Magnetic moments of SmTiCo11 (Imm2)

The starting structure is Materials Project mp-1219020.

VASP relaxed the atoms and the lattice in PBE, with PBE PAW potentials (Ti_pv, Co, Sm_3), a 520 eV cutoff, Gaussian smearing of 0.1 eV and 6×6×6 k-points along the computed cell's own vectors. The spins are collinear and spin–orbit coupling is left out, so no moment has an orbital part. An atom's moment is the part within a sphere round it, so the atoms' moments needn't add up to the cell's. In a test, such moments on V to Ni lay typically 0.2 to 0.4 μB from measured ordered moments. In a test, a search of spin orders like the one below ended with antiparallel spins for three in four known antiferromagnets, and with parallel ones for seven in eight ferromagnets.

Computing times, on virtual CPUs of a shared server
Method | k-points | Work | Runs | Total CPU time
PBE (VASP) | 6×6×6 | 1 cell of 13 atoms, relaxed | 5 | 53 h
A total includes any relaxation, mostly from another method's geometry, and further runs for band edges, spin states, other properties or references, whose cells and meshes can differ.

The 4f electrons of Sm are frozen in the core, as in Sm³⁺, so no computed moment includes theirs. By Hund's rules the free ion has 0.71 μB, from spin and orbit together, and a crystal's field can lower that. The PBE formation energy is against the pure elements, each relaxed by the same method, and has no fitted corrections. In a test on known compounds, such values lay typically 0.05 eV per atom from measured enthalpies, and over 0.18 in one case of ten. It doesn't show whether the crystal is stable against other compounds.

The crystal is orthorhombic (Imm2). Its 13-atom cell in JSON:
{"lattice_angstrom": [[-2.339, 4.191, 4.1763], [2.339, -4.191, 4.1763], [2.339, 4.191, -4.1763]], "species": ["Ti", "Co", "Co", "Co", "Co", "Co", "Co", "Co", "Co", "Co", "Co", "Co", "Sm"], "fractional": [[0.3704, 0.3704, 0.0], [0.7689, 0.2689, 0.5], [0.2244, 0.7244, 0.5], [0.2225, 0.5008, 0.7217], [0.7791, 0.5008, 0.2783], [0.5008, 0.9958, 0.0008], [0.5008, 0.4999, 0.505], [0.9949, 0.9958, 0.495], [0.9949, 0.4999, 0.9992], [0.6462, 0.6462, 0.0], [0.6426, 0.0016, 0.641], [0.3606, 0.0016, 0.359], [0.9938, 0.9938, 0.0]]}

Spin moments in μB, without the 4f electrons of Sm, in the same order of atoms:
PBE: −0.61 1.48 1.30 1.51 1.51 1.48 1.48 1.48 1.48 1.34 1.64 1.64 −0.23

Net spin moment of the 13-atom cell, without the 4f electrons of Sm: PBE gives 15.00 μB
Formation energy: PBE gives −0.113 eV/atom
Volume: PBE gives 12.60 Å³ per atom

In PBE the state given has antiparallel spins that don't cancel, and no gap or one of under 0.1 eV. Its spins started with sizes of 2.5 μB on Co. The crystal was first relaxed from a start with parallel spins, and two other patterns of signs were then tried at that geometry. The first state is the one given. The nearest other had antiparallel spins that cancel, and lay 123 meV per atom of Co above it. An order that wasn't tried may lie lower. The relaxation kept the symmetry of the atoms and their starting spins. Any distortions of under 0.02 Å were then averaged out.